Relaxed structures: TiSi2

Biaxial strain was applied to TiSi2 in the (001) plane. Positive strain is tensile. The atoms and the rest of the lattice relaxed, so that the only stress is the imposed one.

TiSi2 (Fddd), -2.4% biaxial strain in the (001) plane, relaxed in PBE:
{"group": "Fddd", "origin": 2, "cell": {"a": 4.688, "b": 8.067, "c": 8.625}, "sites": [["Si", "16f", 0.125, 0.2875, 0.125], ["Ti", "8b", 0.125, 0.125, 0.625]]}

TiSi2 (Fddd), -1.2% biaxial strain in the (001) plane, relaxed in PBE:
{"group": "Fddd", "origin": 2, "cell": {"a": 4.746, "b": 8.166, "c": 8.598}, "sites": [["Si", "16f", 0.125, 0.2876, 0.125], ["Ti", "8b", 0.125, 0.125, 0.625]]}

TiSi2 (Fddd), +1.2% biaxial strain in the (001) plane, relaxed in PBE:
{"group": "Fddd", "origin": 2, "cell": {"a": 4.861, "b": 8.364, "c": 8.536}, "sites": [["Si", "16f", 0.125, 0.2884, 0.125], ["Ti", "8b", 0.125, 0.125, 0.625]]}

TiSi2 (Fddd), +2.4% biaxial strain in the (001) plane, relaxed in PBE:
{"group": "Fddd", "origin": 2, "cell": {"a": 4.919, "b": 8.463, "c": 8.505}, "sites": [["Si", "16f", 0.125, 0.2891, 0.125], ["Ti", "8b", 0.125, 0.125, 0.625]]}

TiSi2 (Fddd), +2.4% biaxial strain in the (001) plane, other dimensions held, relaxed in PBE:
{"group": "Fddd", "origin": 2, "cell": {"a": 4.919, "b": 8.463, "c": 8.569}, "sites": [["Si", "16f", 0.125, 0.2887, 0.125], ["Ti", "8b", 0.125, 0.125, 0.625]]}
